Relaxed structures: FeF3

In FeF3, every Fe atom was replaced by Al or Co. Each began in the structure of FeF3, and the atoms and the lattice relaxed within its symmetry.

FeF3 (R-3c), spin-polarized, relaxed in PBEsol (GPAW):
{"group": "R-3c", "cell": {"a": 5.174, "c": 13.42}, "sites": [["F", "18e", 0, 0.4015, 0.75], ["Fe", "6b", 0, 0, 0]]}
